Relaxed structures: TiAg

In TiAg, every Ag atom was replaced by Cu, Pd or Pt. Each began in the structure of TiAg, and the atoms and the lattice relaxed within its symmetry.

TiAg (Pmma), spin-polarized, relaxed in rMS-RPBEl (VASP):
{"group": "Pmma", "cell": {"a": 4.678, "b": 2.931, "c": 5.036}, "sites": [["Ag", "2f", 0.25, 0.5, 0.3327], ["Ti", "2e", 0.25, 0, 0.8286]]}

TiAg (Pmma), spin-polarized, relaxed in LDA (SIESTA) (doubtful):
{"group": "Pmma", "cell": {"a": 4.638, "b": 2.712, "c": 5.02}, "sites": [["Ag", "2f", 0.25, 0.5, 0.3339], ["Ti", "2e", 0.25, 0, 0.8275]]}

TiCu (Pmma), spin-polarized, relaxed in r2SCAN (our DFT code):
{"group": "Pmma", "cell": {"a": 4.327, "b": 2.84, "c": 4.621}, "sites": [["Cu", "2f", 0.25, 0.5, 0.3245], ["Ti", "2e", 0.25, 0, 0.7978]]}

TiCu (Pmma), spin-polarized, relaxed in rMS-RPBEl (VASP):
{"group": "Pmma", "cell": {"a": 4.348, "b": 2.88, "c": 4.598}, "sites": [["Cu", "2f", 0.25, 0.5, 0.3187], ["Ti", "2e", 0.25, 0, 0.7943]]}

TiPt (Pmma), relaxed in rMS-RPBEl (VASP):
{"group": "Pmma", "cell": {"a": 4.607, "b": 2.759, "c": 4.845}, "sites": [["Pt", "2f", 0.25, 0.5, 0.3131], ["Ti", "2e", 0.25, 0, 0.801]]}

TiPd (Pmma), held on the lattice of TiAg, relaxed in r2SCAN (our DFT code):
{"group": "Pmma", "cell": {"a": 4.657, "b": 2.911, "c": 5.059}, "sites": [["Pd", "2f", 0.25, 0.5, 0.3141], ["Ti", "2e", 0.25, 0, 0.7865]]}

TiPd (Pmma), held on the lattice of TiAg, relaxed in PBEsol (our DFT code):
{"group": "Pmma", "cell": {"a": 4.685, "b": 2.751, "c": 5.061}, "sites": [["Pd", "2f", 0.25, 0.5, 0.3155], ["Ti", "2e", 0.25, 0, 0.7954]]}

TiPd (Pmma), held on the lattice of TiAg, relaxed in rMS-RPBEl (VASP):
{"group": "Pmma", "cell": {"a": 4.677, "b": 2.931, "c": 5.036}, "sites": [["Pd", "2f", 0.25, 0.5, 0.3132], ["Ti", "2e", 0.25, 0, 0.7854]]}

TiPd (Pmma), held on the lattice of TiAg, relaxed in HSE06 (our DFT code):
{"group": "Pmma", "cell": {"a": 4.664, "b": 2.917, "c": 5.104}, "sites": [["Pd", "2f", 0.25, 0.5, 0.3146], ["Ti", "2e", 0.25, 0, 0.7823]]}

TiPd (Pmma), held on the lattice of TiAg, relaxed in LDA (SIESTA):
{"group": "Pmma", "cell": {"a": 4.638, "b": 2.712, "c": 5.021}, "sites": [["Pd", "2f", 0.25, 0.5, 0.315], ["Ti", "2e", 0.25, 0, 0.7967]]}
